Relaxed structures: Ti2AlC

Films of Ti2AlC with (11-20) faces were cut to different thicknesses. Each has the bulk's composition, and bare surfaces. Indices refer to the conventional cell of the ordered crystal (P63/mmc). The in-plane lattice was held at the bulk's, and all atoms relaxed.

The (11-20) surface of Ti2AlC (P63/mmc), 4.6 Å film, relaxed in PBEsol (VASP):
24
Lattice="13.6375 0 0 0 5.2622 0 0 0 16.0381" pbc="T T F"
Ti 7.97 0.992 6.62
Ti 12.487 0.992 6.62
C 0 2.631 6.565
C 6.819 2.631 6.565
Ti 1.151 4.27 6.62
Ti 5.668 4.27 6.62
Al 3.409 0.715 6.658
Al 10.228 4.547 6.658
C 0 0 8.019
C 6.819 0 8.019
Ti 1.159 1.745 8.019
Ti 5.659 1.745 8.019
Al 10.228 1.884 8.019
Al 3.409 3.378 8.019
Ti 7.978 3.517 8.019
Ti 12.478 3.517 8.019
Al 3.409 0.715 9.38
Ti 7.97 0.992 9.418
Ti 12.487 0.992 9.418
Ti 1.151 4.27 9.418
Ti 5.668 4.27 9.418
Al 10.228 4.547 9.38
C 0 2.631 9.473
C 6.819 2.631 9.473

The (11-20) surface of Ti2AlC (P63/mmc), 6.1 Å film, relaxed in PBEsol (VASP):
32
Lattice="13.6375 0 0 0 5.2622 0 0 0 17.5572" pbc="T T F"
Ti 7.947 1.006 6.565
Ti 12.51 1.006 6.565
C 0 2.631 6.569
C 6.819 2.631 6.569
Ti 1.128 4.256 6.565
Ti 5.691 4.256 6.565
Al 3.409 0.625 6.893
Al 10.228 4.637 6.893
C 0 0 7.93
C 6.819 0 7.93
Al 10.228 1.885 7.917
Al 3.409 3.377 7.917
Ti 1.149 1.761 8.061
Ti 5.67 1.761 8.061
Ti 7.968 3.501 8.061
Ti 12.489 3.501 8.061
Ti 7.968 0.87 9.496
Ti 12.489 0.87 9.496
Ti 1.149 4.392 9.496
Ti 5.67 4.392 9.496
Al 3.409 0.746 9.641
C 0 2.631 9.627
C 6.819 2.631 9.627
Al 10.228 4.516 9.641
Al 10.228 2.006 10.664
Al 3.409 3.256 10.664
C 0 0 10.989
C 6.819 0 10.989
Ti 1.128 1.625 10.992
Ti 5.691 1.625 10.992
Ti 7.947 3.637 10.992
Ti 12.51 3.637 10.992

The (11-20) surface of Ti2AlC (P63/mmc), 7.6 Å film, relaxed in PBEsol (VASP):
40
Lattice="13.6375 0 0 0 5.2622 0 0 0 19.0762" pbc="T T F"
Ti 7.975 1.007 6.601
Ti 12.482 1.007 6.601
C 0 2.631 6.555
C 6.819 2.631 6.555
Ti 1.156 4.255 6.601
Ti 5.663 4.255 6.601
Al 3.409 0.666 6.881
Al 10.228 4.596 6.881
C 0 0 7.953
C 6.819 0 7.953
Ti 1.136 1.751 8.021
Ti 5.683 1.751 8.021
Ti 7.954 3.511 8.021
Ti 12.502 3.511 8.021
Al 10.228 1.87 8.058
Al 3.409 3.392 8.058
Al 3.409 0.89 9.538
Ti 7.971 0.869 9.538
Ti 12.485 0.869 9.538
C 0 2.631 9.538
C 6.819 2.631 9.538
Ti 1.152 4.393 9.538
Ti 5.666 4.393 9.538
Al 10.228 4.373 9.538
Al 10.228 1.87 11.018
Al 3.409 3.392 11.018
C 0 0 11.123
C 6.819 0 11.123
Ti 1.136 1.751 11.056
Ti 5.683 1.751 11.056
Ti 7.954 3.511 11.056
Ti 12.502 3.511 11.056
Al 3.409 0.666 12.195
Al 10.228 4.596 12.195
Ti 7.975 1.007 12.475
Ti 12.482 1.007 12.475
C 0 2.631 12.521
C 6.819 2.631 12.521
Ti 1.156 4.255 12.475
Ti 5.663 4.255 12.475
